Crystal record: NbMo5Pt2 (P-4m2)

The starting structure is that of Mo3Pt (Pm-3n), with 1/6 of the Mo replaced by Nb in one ordered arrangement.

Method
r2SCAN: meta-GGA DFT (our DFT code), gave the structure
PBEsol: plane-wave DFT (our DFT code), relaxed for itself
PET-OMat-S: machine-learned potential, relaxed for itself

Computing times, on virtual CPUs of a shared Intel Xeon (Granite Rapids) server
Method | k-points | One run
r2SCAN (our DFT code) | 7×7×7 | 2.2 min on 1 CPU
r2SCAN (VASP) | 7×7×7 | not given
PBEsol (our DFT code) | 7×7×7 | 82 s on 1 CPU
r2SCAN+SOC (our DFT code) | 7×7×7 | 2 min on 6 CPUs
PET-OMat-S | n/a | under 1 s on 1 CPU
One run is the wall time to compute the 8-atom cell from scratch, at fixed geometry with those k-points, plus any analysis of its bands, orbitals and charges, which differs between methods.

The density of states is a broadened average over interpolated bands, and can be 20% or more from the value at the Fermi level itself.

Structure
The crystal is tetragonal (P-4m2). Its primitive cell in POSCAR format:
NbMo5Pt2
1.0
5.0073 0 0
0 5.0073 0
0 0 5.0337
Nb Mo Pt
1 5 2
Direct
0 0 0
0 0 0.5
0.2494 0.5 0.7404
0.7506 0.5 0.7404
0.5 0.7506 0.2596
0.5 0.2494 0.2596
0.5 0 0.7569
0 0.5 0.2431

Properties
Formation energy (eV/atom): r2SCAN gives −0.171, PBEsol gives −0.181, PET-OMat-S gives −0.171
Volume per atom (Å³): r2SCAN gives 15.78, PBEsol gives 15.49, PET-OMat-S gives 15.99
Bulk modulus (GPa): PBEsol gives 275, PET-OMat-S gives 239
Density of states at E_F (states/eV per atom): r2SCAN gives 1.05, PBEsol gives 1.08
Shear modulus (GPa): PBEsol gives 96, PET-OMat-S gives 75
Debye temperature from elasticity (K): PBEsol gives 366, PET-OMat-S gives 326
Highest phonon at Γ (cm⁻¹): PBEsol gives 308, PET-OMat-S gives 297

It has no band gap in r2SCAN, and the states at the Fermi level are mainly Mo d.

Stability
At 0 K, PBEsol finds an imaginary vibration in a supercell of 64 atoms, which may only come from too few k-points.